Relaxed structures: SnGe2SSe2

One point defect at a time was put into SnGe2SSe2: S-on-Se antisite (site 3 of 4); S-on-Se antisite (site 4 of 4). The perfect cell has 36 atoms. Its lattice was held, and the atoms relaxed.

SnGe2SSe2 (P1), relaxed in PBEsol (VASP):
36
Lattice="1.7688 -3.9593 -7.8822 8.6815 5.939 0.0668 8.6815 -5.939 0.0668" pbc="T T T"
S 13.331 -5.945 -7.163
S 4.649 -3.965 -7.23
S 13.331 -1.985 -7.163
Ge 7.143 -3.955 -6.778
Ge 7.143 0.005 -6.778
Ge 15.825 -1.975 -6.711
Se 9.94 -7.923 -5.691
Se 9.94 -3.964 -5.691
Se 9.94 -0.004 -5.691
Sn 4.081 -1.976 -5.374
Sn 12.763 -3.955 -5.308
Sn 12.763 0.004 -5.308
Se 6.903 -5.943 -4.383
Se 6.903 -1.984 -4.383
Se 15.585 -3.963 -4.316
Ge 9.5 -5.933 -3.894
Ge 9.5 -1.973 -3.894
Ge 9.5 1.986 -3.894
Se 3.732 -0.003 -3.1
Se 12.414 -1.983 -3.033
Se 12.414 1.976 -3.033
Ge 6.351 -3.956 -2.668
Ge 6.351 0.003 -2.668
Ge 15.032 -1.976 -2.602
Se 9.25 -3.964 -1.911
Se 9.25 -0.005 -1.911
Se 9.25 3.955 -1.911
Ge 11.884 -3.954 -1.276
Ge 3.202 -1.974 -1.343
Ge 11.884 0.006 -1.276
S 5.86 -1.985 -0.469
S 5.86 1.975 -0.469
S 14.542 -0.005 -0.402
Sn 8.567 -1.976 0.022
Sn 8.567 1.983 0.022
Sn 17.249 0.003 0.089

A neutral S-on-Se antisite (site 3 of 4) in SnGe2SSe2 (P1), 36-atom cell, relaxed in PBEsol (VASP):
36
Lattice="1.7688 -3.9593 -7.8822 8.6815 5.939 0.0668 8.6815 -5.939 0.0668" pbc="T T T"
S 13.329 -5.948 -7.162
S 4.65 -3.965 -7.226
S 13.368 -1.983 -7.152
Ge 7.149 -3.955 -6.781
Ge 7.147 0.005 -6.777
Ge 15.832 -1.975 -6.698
Se 9.943 -3.98 -5.698
Se 9.939 0.016 -5.683
S 9.964 -7.937 -5.632
Sn 4.019 -1.98 -5.367
Sn 12.768 -3.957 -5.31
Sn 12.765 0.008 -5.302
Se 6.906 -5.953 -4.392
Se 6.883 -1.986 -4.392
Se 15.59 -3.949 -4.325
Ge 9.521 2.077 -3.958
Ge 9.515 -5.997 -3.941
Ge 9.485 -1.979 -3.898
Se 3.732 -0.005 -3.102
Se 12.406 -1.984 -3.034
Se 12.407 1.977 -3.028
Ge 6.349 -3.955 -2.677
Ge 6.359 0.001 -2.676
Ge 15.03 -1.972 -2.6
Se 9.252 -3.979 -1.94
Se 9.237 -0.025 -1.889
Se 9.239 3.98 -1.878
Ge 11.865 -3.955 -1.283
Ge 3.205 -1.962 -1.331
Ge 11.871 -0.008 -1.273
S 5.87 -1.98 -0.475
S 5.871 1.974 -0.468
S 14.55 -0.011 -0.397
Sn 8.578 -2.002 0.024
Sn 8.56 1.981 0.024
Sn 17.245 0.036 0.114

A neutral S-on-Se antisite (site 4 of 4) in SnGe2SSe2 (P1), 36-atom cell, relaxed in PBEsol (VASP):
36
Lattice="1.7688 -3.9593 -7.8822 8.6815 5.939 0.0668 8.6815 -5.939 0.0668" pbc="T T T"
S 13.326 -5.93 -7.181
S 4.647 -3.979 -7.243
S 13.352 -1.986 -7.155
Ge 7.148 -3.977 -6.794
Ge 7.146 0.028 -6.787
Ge 15.812 -1.986 -6.687
Se 9.998 -7.922 -5.681
Se 9.923 -3.956 -5.69
Se 9.923 -0.009 -5.689
Sn 4.133 -1.981 -5.364
Sn 12.753 -3.956 -5.306
Sn 12.752 0.007 -5.303
Se 6.904 -5.93 -4.397
Se 15.586 -3.968 -4.332
S 6.901 -1.988 -4.27
Ge 9.502 -5.934 -3.896
Ge 9.386 -1.975 -3.89
Ge 9.508 1.988 -3.898
Se 3.741 -0.01 -3.107
Se 12.406 -1.983 -3.04
Se 12.426 1.985 -3.043
Ge 6.38 -3.889 -2.712
Ge 6.368 -0.054 -2.679
Ge 15.021 -1.986 -2.612
Se 9.249 -3.964 -1.909
Se 9.249 -0.002 -1.911
Se 9.247 3.956 -1.914
Ge 11.889 -3.951 -1.285
Ge 3.192 -1.969 -1.346
Ge 11.889 -0.004 -1.278
S 5.864 -1.953 -0.463
S 5.867 1.974 -0.493
S 14.532 -0.033 -0.381
Sn 8.583 -1.971 0.036
Sn 8.546 1.984 0.019
Sn 17.252 -0.002 0.095
